Li8MnAg4 (Fmm2)

The starting structure is that of Li9Ag4 (Fmm2), with the Li on one of its sites replaced by Mn.

Method
VASP relaxed the atoms and the lattice in PBE, with PBE PAW potentials (Li_sv, Mn_pv, Ag), a 520 eV cutoff, Gaussian smearing of 0.1 eV and 4×4×4 k-points along the computed cell's own vectors. The spins are collinear and spin–orbit coupling is left out, so no moment has an orbital part. An atom's moment is the part within a sphere round it, so the atoms' moments needn't add up to the cell's. In a test, such moments on V to Ni lay typically 0.2 to 0.4 μB from measured ordered moments. In a test, a search of spin orders like the one below ended with antiparallel spins for three in four known antiferromagnets, and with parallel ones for seven in eight ferromagnets.

Computing times, on virtual CPUs of a shared server
Method | k-points | Work | Runs | Total CPU time
PBE (VASP) | 4×4×4 | 1 cell of 26 atoms, relaxed | 7 | 5.2 h
A total includes any relaxation, mostly from another method's geometry, and further runs for band edges, spin states, other properties or references, whose cells and meshes can differ.

The PBE formation energy is against the pure elements, each relaxed by the same method, and has no fitted corrections. In a test on known compounds, such values lay typically 0.05 eV per atom from measured enthalpies, and over 0.18 in one case of ten. It doesn't show whether the crystal is stable against other compounds.

Results
Net spin moment of the 26-atom cell: PBE gives 0.00 μB
Formation energy: PBE gives −0.087 eV/atom
Volume: PBE gives 16.92 Å³ per atom

In PBE the state given has antiparallel spins that cancel, and no gap or one of under 0.1 eV. Its spins started with sizes of 4 μB on Mn. The crystal was first relaxed from a start with parallel spins, and one other pattern of signs was then tried at that geometry. That lay 64 meV per atom of Mn below the first state, so it was relaxed in its turn and is the one given. The first had parallel spins, with a net moment of 8.05 μB for this cell. An order that wasn't tried may lie lower. The relaxation kept the symmetry of the atoms and their starting spins. Any distortions of under 0.02 Å were then averaged out.

Structure
The crystal is orthorhombic (Fmm2). Its 26-atom cell in fractional coordinates:
a, b, c = 8.311, 8.286, 9.551 Å; α, β, γ = 54.99°, 54.75°, 70.27°
Li 0.9911 0.765 0.235
Li 0.765 0.9911 0.0089
Li 0.2963 0.6559 0.3441
Li 0.0141 0.3623 0.3331
Li 0.7095 0.6669 0.6377
Li 0.6559 0.2963 0.7037
Li 0.3623 0.0141 0.2905
Li 0.6669 0.7095 0.9859
Li 0.3499 0.7325 0.6501
Li 0.6207 0.0144 0.6408
Li 0.3592 0.2759 0.3793
Li 0.7325 0.3499 0.2675
Li 0.0144 0.6207 0.7241
Li 0.2759 0.3592 0.9856
Li 0.9978 0.3412 0.6588
Li 0.3412 0.9978 0.0022
Mn 0.1954 0.9988 0.8046
Mn 0.9988 0.1954 0.0012
Ag 0.6578 0.9998 0.3422
Ag 0.9998 0.6578 0.0002
Ag 0.0071 0.9987 0.3486
Ag 0.3543 0.6514 0.0013
Ag 0.6385 0.6385 0.3615
Ag 0.9987 0.0071 0.6457
Ag 0.6514 0.3543 0.9929
Ag 0.3455 0.3455 0.6545

Spin moments in μB, in the same order of atoms:
PBE: 0.00 0.00 0.00 0.00 0.00 0.00 0.00 0.00 0.00 0.00 0.00 0.00 0.00 0.00 0.00 0.00 3.82 −3.82 −0.01 0.01 0.00 0.00 0.00 0.00 0.00 0.00